Relaxed structures: Cd2Ta2O7

A uniaxial stress strained Cd2Ta2O7 along [110]. Positive strain is tensile. The atoms and the rest of the lattice relaxed, so that the only stress is the imposed one.

Cd2Ta2O7 (Fd-3m), +1% uniaxial strain along [110], relaxed in PBEsol (VASP):
{"group": "Imma", "cell": {"a": 7.333, "b": 7.423, "c": 10.361}, "sites": [["Cd", "4a", 0, 0, 0], ["Cd", "4d", 0.25, 0.25, 0.75], ["O", "4e", 0, 0.25, 0.1815], ["O", "4e", 0, 0.25, 0.5672], ["O", "4e", 0, 0.25, 0.8753], ["O", "16j", 0.1933, 0.0578, 0.375], ["Ta", "4b", 0, 0, 0.5], ["Ta", "4c", 0.25, 0.25, 0.25]]}

Cd2Ta2O7 (Fd-3m), +2% uniaxial strain along [110], relaxed in PBEsol (VASP):
{"group": "Imma", "cell": {"a": 7.317, "b": 7.497, "c": 10.328}, "sites": [["Cd", "4a", 0, 0, 0], ["Cd", "4d", 0.25, 0.25, 0.75], ["O", "4e", 0, 0.25, 0.1811], ["O", "4e", 0, 0.25, 0.5666], ["O", "4e", 0, 0.25, 0.8757], ["O", "16j", 0.1936, 0.0587, 0.375], ["Ta", "4b", 0, 0, 0.5], ["Ta", "4c", 0.25, 0.25, 0.25]]}

Cd2Ta2O7 (Fd-3m), +3% uniaxial strain along [110], relaxed in PBEsol (VASP):
{"group": "Imma", "cell": {"a": 7.301, "b": 7.57, "c": 10.296}, "sites": [["Cd", "4a", 0, 0, 0], ["Cd", "4d", 0.25, 0.25, 0.75], ["O", "4e", 0, 0.25, 0.1808], ["O", "4e", 0, 0.25, 0.5662], ["O", "4e", 0, 0.25, 0.876], ["O", "16j", 0.1938, 0.0597, 0.3751], ["Ta", "4b", 0, 0, 0.5], ["Ta", "4c", 0.25, 0.25, 0.25]]}

Cd2Ta2O7 (Fd-3m), +3% uniaxial strain along [110], other dimensions held, relaxed in PBEsol (VASP):
{"group": "Imma", "cell": {"a": 7.35, "b": 7.57, "c": 10.394}, "sites": [["Cd", "4a", 0, 0, 0], ["Cd", "4d", 0.25, 0.25, 0.75], ["O", "4e", 0, 0.25, 0.1823], ["O", "4e", 0, 0.25, 0.5656], ["O", "4e", 0, 0.25, 0.8757], ["O", "16j", 0.1925, 0.0605, 0.3752], ["Ta", "4b", 0, 0, 0.5], ["Ta", "4c", 0.25, 0.25, 0.25]]}
